Relaxed structures: WMo2ReS8

Sheets with different numbers of (100) layers were taken from layered WMo2ReS8, stacked as in the bulk. Indices refer to the conventional cell of the ordered crystal (Pm). Each sheet stands free in vacuum, and its atoms and in-plane lattice relaxed.

A sheet of WMo2ReS8 (Pm), 1 layer, relaxed in PBE+D3(BJ) (GPAW):
12
Lattice="11.0221 0 0 0 3.1397 0 0 0 16.2029" pbc="T T F"
S 3.704 0 6.522
S 9.161 0 6.503
S 6.44 1.57 6.531
S 0.914 1.57 6.602
Mo 5.517 0 8.103
Re 10.904 0 8.103
Mo 2.853 1.57 8.103
W 8.258 1.57 8.103
S 0.914 1.57 9.605
S 3.704 0 9.685
S 9.161 0 9.703
S 6.44 1.57 9.675

A sheet of WMo2ReS8 (Pm), 2 layers, relaxed in PBE+D3(BJ) (GPAW):
24
Lattice="10.9573 0 0 0 3.1355 0 0 0 22.1955" pbc="T T F"
S 3.673 0 6.511
S 9.124 0 6.486
S 6.407 1.568 6.518
S 0.911 1.568 6.573
Mo 5.483 0 8.092
Re 10.869 0 8.092
Mo 2.815 1.568 8.098
W 8.231 1.568 8.088
S 0.907 1.568 9.626
S 3.677 0 9.682
S 9.123 0 9.692
S 6.411 1.568 9.662
S 5.483 0 12.523
S 10.922 0 12.501
S 8.211 1.568 12.539
S 2.706 1.568 12.577
Re 1.706 0 14.105
Mo 7.289 0 14.111
Mo 4.621 1.568 14.1
W 10.03 1.568 14.107
S 2.712 1.568 15.619
S 5.476 0 15.688
S 10.924 0 15.712
S 8.212 1.568 15.684
